Relaxed structures: YZr11Ti12Ir12

A second Y atom was put on Zr sites at different distances from the first, in Y-doped ZrTiIr. All runs used one cell of 36 atoms, in which the atoms and the lattice relaxed.

YZr11Ti12Ir12 (Cm), relaxed in r2SCAN:
{"group": "Cm", "cell": {"a": 8.993, "b": 16.184, "c": 8.992, "beta": 104.14}, "sites": [["Ir", "2a", 0.2463, 0, 0.2505], ["Ir", "2a", 0.2502, 0.5, 0.7506], ["Ir", "2a", 0.4993, 0, 0.5038], ["Ir", "2a", 0.4995, 0.5, 0.9997], ["Ir", "4b", 0.0002, 0.1667, 0.5], ["Ir", "4b", 0.2498, 0.1664, 0.7496], ["Ir", "4b", 0.2511, 0.3318, 0.2503], ["Ir", "4b", 0.5, 0.1679, 0.9991], ["Ti", "4b", 0.2469, 0.0839, 0.9985], ["Ti", "4b", 0.2499, 0.2499, 0.5007], ["Ti", "4b", 0.25, 0.0836, 0.4997], ["Ti", "4b", 0.2503, 0.2498, 0.9991], ["Ti", "4b", 0.2516, 0.416, 0.503], ["Ti", "4b", 0.2524, 0.415, 0.998], ["Y", "2a", 0.0592, 0.5, 0.1908], ["Zr", "2a", 0.0587, 0, 0.6914], ["Zr", "2a", 0.4382, 0, 0.8049], ["Zr", "2a", 0.4453, 0.5, 0.3117], ["Zr", "4b", 0.0586, 0.1671, 0.1915], ["Zr", "4b", 0.0587, 0.3331, 0.6913], ["Zr", "4b", 0.4411, 0.333, 0.8083], ["Zr", "4b", 0.4413, 0.1675, 0.3091]]}

YZr11Ti12Ir12 (Cm), relaxed in PBEsol:
{"group": "Cm", "cell": {"a": 8.955, "b": 15.943, "c": 8.953, "beta": 104.56}, "sites": [["Ir", "2a", 0.2467, 0, 0.2506], ["Ir", "2a", 0.2502, 0.5, 0.7505], ["Ir", "2a", 0.4993, 0, 0.5033], ["Ir", "2a", 0.4996, 0.5, 0.9997], ["Ir", "4b", 0.0002, 0.1667, 0.5], ["Ir", "4b", 0.2498, 0.1664, 0.7496], ["Ir", "4b", 0.251, 0.3318, 0.2502], ["Ir", "4b", 0.5, 0.168, 0.9991], ["Ti", "4b", 0.2471, 0.0838, 0.9986], ["Ti", "4b", 0.2499, 0.0835, 0.4998], ["Ti", "4b", 0.25, 0.2499, 0.5008], ["Ti", "4b", 0.2502, 0.2498, 0.999], ["Ti", "4b", 0.2515, 0.416, 0.5029], ["Ti", "4b", 0.2521, 0.4152, 0.9982], ["Y", "2a", 0.0594, 0.5, 0.1905], ["Zr", "2a", 0.059, 0, 0.6909], ["Zr", "2a", 0.4382, 0, 0.8057], ["Zr", "2a", 0.4444, 0.5, 0.3119], ["Zr", "4b", 0.0591, 0.1669, 0.1909], ["Zr", "4b", 0.0591, 0.333, 0.6907], ["Zr", "4b", 0.4408, 0.1677, 0.3096], ["Zr", "4b", 0.4408, 0.3331, 0.8089]]}

YZr5Ti6Ir6 (P-1), close pair, relaxed in r2SCAN:
{"group": "P-1", "cell": {"a": 9.006, "b": 9.011, "c": 9.28, "alpha": 61.0, "beta": 83.3, "gamma": 76.04}, "sites": [["Ir", "1a", 0, 0, 0], ["Ir", "1e", 0.5, 0.5, 0], ["Ir", "2i", 0.0011, 0.3326, 0.3337], ["Ir", "2i", 0.2443, 0.4144, 0.6695], ["Ir", "2i", 0.2491, 0.7514, 0.9977], ["Ir", "2i", 0.2496, 0.0842, 0.333], ["Ir", "2i", 0.4996, 0.1595, 0.6701], ["Ti", "2i", 0.2449, 0.7553, 0.4998], ["Ti", "2i", 0.2463, 0.584, 0.8341], ["Ti", "2i", 0.2477, 0.4158, 0.1635], ["Ti", "2i", 0.248, 0.9197, 0.1655], ["Ti", "2i", 0.2485, 0.2461, 0.5029], ["Ti", "2i", 0.2495, 0.0824, 0.8343], ["Y", "2i", 0.4407, 0.5244, 0.333], ["Zr", "2i", 0.0549, 0.6453, 0.333], ["Zr", "2i", 0.0581, 0.9751, 0.6675], ["Zr", "2i", 0.0585, 0.3087, 0], ["Zr", "2i", 0.4383, 0.8617, 0.6674], ["Zr", "2i", 0.441, 0.1908, 0.0007]]}

YZr5Ti6Ir6 (P-1), close pair, relaxed in PBEsol:
{"group": "P-1", "cell": {"a": 8.966, "b": 8.969, "c": 9.165, "alpha": 60.76, "beta": 83.04, "gamma": 75.59}, "sites": [["Ir", "1a", 0, 0, 0], ["Ir", "1e", 0.5, 0.5, 0], ["Ir", "2i", 0.001, 0.3327, 0.3337], ["Ir", "2i", 0.2449, 0.4144, 0.6696], ["Ir", "2i", 0.2491, 0.7514, 0.9976], ["Ir", "2i", 0.2497, 0.0841, 0.3331], ["Ir", "2i", 0.4995, 0.1599, 0.6702], ["Ti", "2i", 0.245, 0.7553, 0.4997], ["Ti", "2i", 0.2464, 0.5841, 0.8342], ["Ti", "2i", 0.2477, 0.416, 0.1639], ["Ti", "2i", 0.248, 0.9198, 0.1656], ["Ti", "2i", 0.2484, 0.2465, 0.5027], ["Ti", "2i", 0.2492, 0.0825, 0.8342], ["Y", "2i", 0.4405, 0.5242, 0.333], ["Zr", "2i", 0.0558, 0.6453, 0.3328], ["Zr", "2i", 0.0587, 0.9754, 0.6674], ["Zr", "2i", 0.0591, 0.309, 0.0003], ["Zr", "2i", 0.4382, 0.8609, 0.6672], ["Zr", "2i", 0.4405, 0.1903, 0.0012]]}

YZr5Ti6Ir6 (Cm), middle pair, relaxed in r2SCAN:
{"group": "Cm", "cell": {"a": 9.006, "b": 16.237, "c": 9.009, "beta": 103.97}, "sites": [["Ir", "2a", 0.1664, 0, 0.4998], ["Ir", "2a", 0.1667, 0.5, 0.002], ["Ir", "2a", 0.4145, 0, 0.7497], ["Ir", "2a", 0.4172, 0.5, 0.2507], ["Ir", "4b", 0.1672, 0.3335, 0.4962], ["Ir", "4b", 0.1673, 0.1654, 0.0013], ["Ir", "4b", 0.4167, 0.1669, 0.2499], ["Ir", "4b", 0.4197, 0.335, 0.749], ["Ti", "4b", 0.4141, 0.0818, 0.0027], ["Ti", "4b", 0.4152, 0.2504, 0.4975], ["Ti", "4b", 0.4153, 0.0828, 0.4965], ["Ti", "4b", 0.4169, 0.417, 0.4993], ["Ti", "4b", 0.4175, 0.2512, 0.0041], ["Ti", "4b", 0.4191, 0.4173, 0.0022], ["Y", "4b", 0.1076, 0.3334, 0.8091], ["Zr", "2a", 0.1078, 0, 0.8081], ["Zr", "2a", 0.108, 0.5, 0.3088], ["Zr", "2a", 0.2255, 0, 0.1919], ["Zr", "2a", 0.2256, 0.5, 0.6901], ["Zr", "4b", 0.1081, 0.1664, 0.3087], ["Zr", "4b", 0.221, 0.1656, 0.6875], ["Zr", "4b", 0.2285, 0.3336, 0.1955]]}

YZr5Ti6Ir6 (Cm), middle pair, relaxed in PBEsol:
{"group": "Cm", "cell": {"a": 8.963, "b": 16.0, "c": 8.969, "beta": 104.41}, "sites": [["Ir", "2a", 0.1663, 0, 0.4998], ["Ir", "2a", 0.1667, 0.5, 0.0019], ["Ir", "2a", 0.4145, 0, 0.7497], ["Ir", "2a", 0.417, 0.5, 0.2506], ["Ir", "4b", 0.1671, 0.3334, 0.4967], ["Ir", "4b", 0.1672, 0.1653, 0.0013], ["Ir", "4b", 0.4167, 0.1669, 0.25], ["Ir", "4b", 0.4193, 0.3351, 0.7491], ["Ti", "4b", 0.4145, 0.082, 0.0026], ["Ti", "4b", 0.4152, 0.0828, 0.4965], ["Ti", "4b", 0.4153, 0.2504, 0.4974], ["Ti", "4b", 0.4168, 0.417, 0.4991], ["Ti", "4b", 0.4177, 0.251, 0.0039], ["Ti", "4b", 0.4191, 0.4173, 0.0023], ["Y", "4b", 0.1074, 0.3333, 0.8093], ["Zr", "2a", 0.1074, 0, 0.8087], ["Zr", "2a", 0.1076, 0.5, 0.3093], ["Zr", "2a", 0.2259, 0, 0.1913], ["Zr", "2a", 0.2259, 0.5, 0.6898], ["Zr", "4b", 0.1077, 0.1663, 0.3092], ["Zr", "4b", 0.2219, 0.1654, 0.6874], ["Zr", "4b", 0.2284, 0.3335, 0.1946]]}

YZr5Ti6Ir6 (P-1), far pair, relaxed in r2SCAN:
{"group": "P-1", "cell": {"a": 9.005, "b": 9.01, "c": 9.284, "alpha": 60.98, "beta": 83.26, "gamma": 76.02}, "sites": [["Ir", "1f", 0.5, 0, 0.5], ["Ir", "1g", 0, 0.5, 0.5], ["Ir", "2i", 0.0004, 0.1659, 0.169], ["Ir", "2i", 0.2498, 0.584, 0.8305], ["Ir", "2i", 0.2507, 0.2469, 0.5036], ["Ir", "2i", 0.2509, 0.9206, 0.1661], ["Ir", "2i", 0.4962, 0.3325, 0.8333], ["Ti", "1a", 0, 0, 0], ["Ti", "1c", 0, 0.5, 0], ["Ti", "1d", 0.5, 0, 0], ["Ti", "1e", 0.5, 0.5, 0], ["Ti", "2i", 0.0008, 0.1638, 0.6659], ["Ti", "2i", 0.0011, 0.6702, 0.6634], ["Ti", "2i", 0.4979, 0.6693, 0.6651], ["Ti", "2i", 0.499, 0.8332, 0.3335], ["Y", "2i", 0.1913, 0.6074, 0.1676], ["Zr", "2i", 0.1918, 0.9412, 0.5001], ["Zr", "2i", 0.1951, 0.2721, 0.8328], ["Zr", "2i", 0.3091, 0.8928, 0.8316], ["Zr", "2i", 0.3092, 0.558, 0.5017], ["Zr", "2i", 0.3115, 0.2214, 0.1671]]}

YZr5Ti6Ir6 (P-1), far pair, relaxed in PBEsol:
{"group": "P-1", "cell": {"a": 8.964, "b": 8.967, "c": 9.171, "alpha": 60.74, "beta": 83.0, "gamma": 75.58}, "sites": [["Ir", "1b", 0, 0, 0.5], ["Ir", "1h", 0.5, 0.5, 0.5], ["Ir", "2i", 0.0033, 0.6675, 0.1666], ["Ir", "2i", 0.2491, 0.0798, 0.8339], ["Ir", "2i", 0.2494, 0.7531, 0.4962], ["Ir", "2i", 0.2502, 0.416, 0.1696], ["Ir", "2i", 0.4995, 0.8342, 0.8309], ["Ti", "1a", 0, 0, 0], ["Ti", "1c", 0, 0.5, 0], ["Ti", "1d", 0.5, 0, 0], ["Ti", "1e", 0.5, 0.5, 0], ["Ti", "2i", 0.001, 0.1666, 0.6666], ["Ti", "2i", 0.002, 0.3309, 0.3349], ["Ti", "2i", 0.4992, 0.33, 0.3364], ["Ti", "2i", 0.4994, 0.8361, 0.334], ["Y", "2i", 0.309, 0.3928, 0.8325], ["Zr", "2i", 0.1882, 0.7779, 0.8327], ["Zr", "2i", 0.1904, 0.4417, 0.4981], ["Zr", "2i", 0.1905, 0.1067, 0.1687], ["Zr", "2i", 0.3057, 0.728, 0.1671], ["Zr", "2i", 0.3088, 0.0592, 0.4999]]}
